Relaxed structures: Zr4NiGe

Films of Zr4NiGe with (100) faces were cut to different thicknesses. Each has the bulk's composition, and bare surfaces. Indices refer to the conventional cell of the ordered crystal (I422). The in-plane lattice was held at the bulk's, and all atoms relaxed.

Zr4NiGe (I422), relaxed in PBEsol:
{"group": "I422", "cell": {"a": 6.498, "c": 5.29}, "sites": [["Ge", "2b", 0, 0, 0.5], ["Ni", "2a", 0, 0, 0], ["Zr", "8j", 0.1583, 0.3417, 0.75]]}

The (100) surface of Zr4NiGe (I422), 6.5 Å film, relaxed in r2SCAN:
12
Lattice="6.5415 0 0 0 5.401 0 0 0 18.3066" pbc="T T F"
Zr 1.159 1.429 6.714
Zr 5.383 3.972 6.714
Ge 3.271 0 7.409
Ni 3.271 2.7 7.508
Zr 5.47 1.331 8.572
Zr 1.072 4.07 8.572
Zr 2.199 1.369 9.735
Zr 4.342 4.032 9.735
Ni 0 0 10.799
Ge 0 2.7 10.897
Zr 4.43 1.271 11.592
Zr 2.112 4.13 11.592

The (100) surface of Zr4NiGe (I422), 6.5 Å film, relaxed in PBEsol:
12
Lattice="6.4981 0 0 0 5.2897 0 0 0 18.3066" pbc="T T F"
Zr 1.098 1.394 6.761
Zr 5.4 3.896 6.761
Ge 3.249 0 7.389
Ni 3.249 2.645 7.474
Zr 5.422 1.296 8.592
Zr 1.076 3.994 8.592
Zr 2.173 1.349 9.714
Zr 4.325 3.941 9.714
Ni 0 0 10.833
Ge 0 2.645 10.918
Zr 4.347 1.251 11.545
Zr 2.151 4.039 11.545

The (100) surface of Zr4NiGe (I422), 9.7 Å film, relaxed in r2SCAN:
18
Lattice="6.5415 0 0 0 5.401 0 0 0 21.5556" pbc="T T F"
Zr 1.174 1.434 6.644
Zr 5.368 3.967 6.644
Ge 3.271 0 7.43
Ni 3.271 2.7 7.561
Zr 5.509 1.329 8.52
Zr 1.033 4.072 8.52
Zr 2.182 1.325 9.72
Zr 4.36 4.076 9.72
Ni 0 0 10.778
Ge 0 2.7 10.778
Zr 4.36 1.325 11.836
Zr 2.182 4.076 11.836
Zr 1.033 1.329 13.036
Zr 5.509 4.072 13.036
Ni 3.271 2.7 13.995
Ge 3.271 0 14.125
Zr 5.368 1.434 14.911
Zr 1.174 3.967 14.911

The (100) surface of Zr4NiGe (I422), 9.7 Å film, relaxed in PBEsol:
18
Lattice="6.4981 0 0 0 5.2897 0 0 0 21.5556" pbc="T T F"
Zr 1.116 1.405 6.693
Zr 5.382 3.884 6.693
Ge 3.249 0 7.429
Ni 3.249 2.645 7.549
Zr 5.462 1.295 8.55
Zr 1.036 3.995 8.55
Zr 2.189 1.308 9.727
Zr 4.309 3.982 9.727
Ni 0 0 10.778
Ge 0 2.645 10.778
Zr 4.309 1.308 11.828
Zr 2.189 3.982 11.828
Zr 1.036 1.295 13.005
Zr 5.462 3.995 13.005
Ni 3.249 2.645 14.007
Ge 3.249 0 14.127
Zr 5.382 1.405 14.862
Zr 1.116 3.884 14.862

The (100) surface of Zr4NiGe (I422), 13.0 Å film, relaxed in r2SCAN:
24
Lattice="6.5415 0 0 0 5.401 0 0 0 24.8046" pbc="T T F"
Zr 1.17 1.43 6.644
Zr 5.371 3.971 6.644
Ge 3.271 0 7.414
Ni 3.271 2.7 7.538
Zr 5.511 1.326 8.52
Zr 1.03 4.075 8.52
Zr 2.194 1.339 9.701
Zr 4.348 4.062 9.701
Ni 0 0 10.822
Ge 0 2.7 10.771
Zr 4.327 1.329 11.787
Zr 2.214 4.072 11.787
Zr 1.057 1.371 13.018
Zr 5.485 4.03 13.018
Ge 3.271 0 14.034
Ni 3.271 2.7 13.983
Zr 5.465 1.362 15.104
Zr 1.077 4.039 15.104
Zr 2.24 1.374 16.285
Zr 4.301 4.026 16.285
Ni 0 0 17.266
Ge 0 2.7 17.39
Zr 4.441 1.271 18.161
Zr 2.101 4.13 18.161

The (100) surface of Zr4NiGe (I422), 13.0 Å film, relaxed in PBEsol:
24
Lattice="6.4981 0 0 0 5.2897 0 0 0 24.8046" pbc="T T F"
Zr 1.113 1.401 6.705
Zr 5.386 3.889 6.705
Ge 3.249 0 7.425
Ni 3.249 2.645 7.533
Zr 5.465 1.293 8.562
Zr 1.033 3.997 8.562
Zr 2.195 1.313 9.72
Zr 4.303 3.977 9.72
Ni 0 0 10.832
Ge 0 2.645 10.783
Zr 4.284 1.31 11.793
Zr 2.214 3.98 11.793
Zr 1.035 1.335 13.012
Zr 5.463 3.955 13.012
Ge 3.249 0 14.022
Ni 3.249 2.645 13.972
Zr 5.444 1.332 15.084
Zr 1.054 3.958 15.084
Zr 2.216 1.352 16.243
Zr 4.282 3.937 16.243
Ni 0 0 17.271
Ge 0 2.645 17.38
Zr 4.362 1.244 18.1
Zr 2.137 4.046 18.1
